Crystal record: Cd4As3P5 (P1)

This crystal was modelled from CdP2 (Pna21) by replacing 37.5% of the P by As in an ordered pattern.

VASP relaxed the cell in HSE06, with PBE PAW potentials (P, As, Cd), a 450 eV cutoff, Gaussian smearing of 0.02 eV, 25% exact exchange screened at 0.2 1/Å, and energies, forces and stresses corrected to twice the k-points along each axis by r2SCAN's change. A copy was also relaxed with r2SCAN (VASP) and the machine-learned potential SevenNet-l3i5.

Computing times, on virtual CPUs of a shared Intel Xeon server
Method | k-points | One run
HSE06 (VASP) | 2×3×3 | 4.6 min on 8 CPUs
r2SCAN (VASP) | 3×5×5 | 4.2 min on 2 CPUs
mTASK (VASP) | 3×5×5 | 8.2 min on 1 CPU
HSEsol (VASP) | 2×3×3 | 2.9 min on 12 CPUs
SevenNet-l3i5 | n/a | under 1 s on 1 CPU
One run is the wall time to compute the 12-atom cell from scratch, at fixed geometry with those k-points, plus any analysis of its bands, orbitals and charges, which differs between methods. Semilocal runs correct the energies, forces and stresses of HSE06 (VASP) for a coarse k-mesh, and a single run's time leaves them out.

The formation energy's elemental references include orthorhombic P. The HSE06 k-mesh is coarse, which can put its gap about 0.05 eV off.

Band gap (eV): HSE06 gives 1.99, r2SCAN gives 1.51
Formation energy (eV/atom): HSE06 gives −0.155, r2SCAN gives −0.156, SevenNet-l3i5 gives −0.103
Volume per atom (Å³): HSE06 gives 24.97, r2SCAN gives 24.90, SevenNet-l3i5 gives 25.97
Bulk modulus (GPa): SevenNet-l3i5 gives 47
Harmonic-mean electron mass (m_e): r2SCAN gives 0.533

In HSE06 the gap is indirect.

At 0 K, SevenNet-l3i5 finds no imaginary vibration in a supercell of 48 atoms. Its HSE06 energy of mixing from CdP2 and CdAs2 in the Pna21 structure is +21 meV/atom.

The crystal is triclinic (P1). Its primitive cell in POSCAR format:
Cd4As3P5
1.0
10.1088 -0.0409 -0.006
-0.0224 5.5402 -0.0006
-0.0033 -0.0006 5.3504
P As Cd
5 3 4
Direct
0.0053 0.2668 0.8506
0.9946 0.7328 0.3519
0.4942 0.7748 0.3433
0.3797 0.0529 0.1598
0.6194 0.9323 0.6421
0.506 0.2285 0.845
0.1263 0.5652 0.6605
0.8741 0.4352 0.1604
0.1495 0.9093 0.0138
0.8496 0.089 0.5111
0.3515 0.3971 0.483
0.6498 0.6161 0.9936